Crystal record: LuBr2Cl (P1)

LuBr2Cl was derived from ScBr3 (R-3) by replacing 33.3% of the Br by Cl in an ordered pattern, then replacing Sc by In, then replacing In by Lu.

We optimised the atoms and lattice with plane-wave r2SCAN+rVV10 in our DFT code. We then ran the hybrid HSE06 (our DFT code) on the result. For comparison we relaxed it with rVV10 (our DFT code).

Computing times, on virtual CPUs of a shared AMD EPYC server
Method | k-points | One run
r2SCAN+rVV10 (our DFT code) | 5×5×5 | 2.2 min on 1 CPU
r2SCAN+rVV10 (VASP) | 5×5×5 | not given
rVV10 (our DFT code) | 5×5×5 | 85 s on 1 CPU
r2SCAN+rVV10 (our DFT code, second run) | 5×5×5 | 2.4 min on 2 CPUs
HSE06 (our DFT code) | 3×3×3 | 85 s on 1 CPU
DD-r2SCANH (VASP) | 3×3×3 | not given
HSE06+BSE (VASP) | 4×4×4 | not given
One run is the wall time to compute the 8-atom cell from scratch, at fixed geometry with those k-points, plus any analysis of its bands, orbitals and charges, which differs between methods. One run of DD-r2SCANH (VASP) leaves out the run for its permittivity. The time of a method with +BSE in its name includes its semilocal bands and screening, but not the run whose gap it borrows.

The formation energy's elemental references include the Br2 molecule.

Band gap (eV): r2SCAN+rVV10 gives 4.58, HSE06 gives 5.38, rVV10 gives 3.88
Formation energy (eV/atom): r2SCAN+rVV10 gives −2.408, rVV10 gives −2.213
Volume per atom (Å³): r2SCAN+rVV10 gives 31.27, rVV10 gives 31.48
Bulk modulus (GPa): rVV10 gives 15
Harmonic-mean hole mass (m_e): r2SCAN+rVV10 gives 1.14, rVV10 gives 0.98
Shear modulus (GPa): rVV10 gives 7

In r2SCAN+rVV10 the gap is indirect; the valence edge is mainly Br p; the conduction edge is mainly Lu d. The hybrid DD-r2SCANH in the program VASP disagrees on the band gap, giving 6.75 eV.

At 0 K, r2SCAN+rVV10 finds no imaginary vibration at the zone centre.

The crystal is triclinic (P1). Its primitive cell in POSCAR format:
LuBr2Cl
1.0
3.3656 1.9943 6.2462
-3.394 1.9975 6.2586
-0.0116 -3.9295 6.2341
Lu Br Cl
2 4 2
Direct
0.8345 0.8352 0.8309
0.1692 0.1703 0.1592
0.9344 0.2365 0.5812
0.0736 0.7645 0.4116
0.76 0.4209 0.0632
0.5867 0.9331 0.2367
0.2164 0.5748 0.9357
0.4252 0.0648 0.7814

Lu has 4 Br at 2.73 to 2.74 and 2 Cl at 2.59 Å.